Crystal record: VRu2TaO8 (Cmm2)

VRu2TaO8 was modelled from VNb2TaO8 (Cmm2; itself made from NbO2 by substitution) by replacing Nb by Ru.

The geometry is from r2SCAN (VASP, 520 eV cutoff) under symmetry constraints. Values from the machine-learned potential SevenNet-0 follow a separate relaxation.

Computing times, on virtual CPUs of a shared Intel Xeon server
Method | k-points | One run
r2SCAN (VASP) | 6×6×5 | not given
r2SCAN (GPAW) | 6×6×5 | 3.1 min on 8 CPUs
LAK (VASP) | 6×6×5 | not given
SevenNet-0 | n/a | under 1 s on 1 CPU
One run is the wall time to compute the 12-atom cell from scratch, at fixed geometry with those k-points, plus any analysis of its bands, orbitals and charges, which differs between methods.

The density of states is a broadened average over interpolated bands, and can be 20% or more from the value at the Fermi level itself.

The crystal is orthorhombic (Cmm2). Its primitive cell in extended XYZ format, in Å:
12
Lattice="0.0365 -4.691 0 -4.6911 -0.0059 0 0 0 -5.7626" pbc="T T T"
O -3.282 -1.403 -5.761
O -0.972 -0.981 -4.242
O -1.373 -3.294 -5.761
O -3.683 -3.716 -4.242
O -3.361 -1.325 -2.844
O -0.912 -0.92 -1.494
O -1.294 -3.372 -2.844
O -3.743 -3.777 -1.494
V 0 0 -3.053
Ru -2.327 -2.348 -4.283
Ru 0 0 -5.687
Ta -2.327 -2.348 -1.516

Property | r2SCAN | SevenNet-0
Formation energy (eV/atom) | −2.098 | n/a
Volume per atom (Å³) | 10.57 | 11.15
Bulk modulus (GPa) | n/a | 208
Density of states within 0.4 eV of E_F (states/eV per atom) | 0.40 | n/a

It has no band gap in r2SCAN, and the states at the Fermi level are mainly Ru d.

At 0 K, SevenNet-0 finds no imaginary vibration in a supercell of 48 atoms.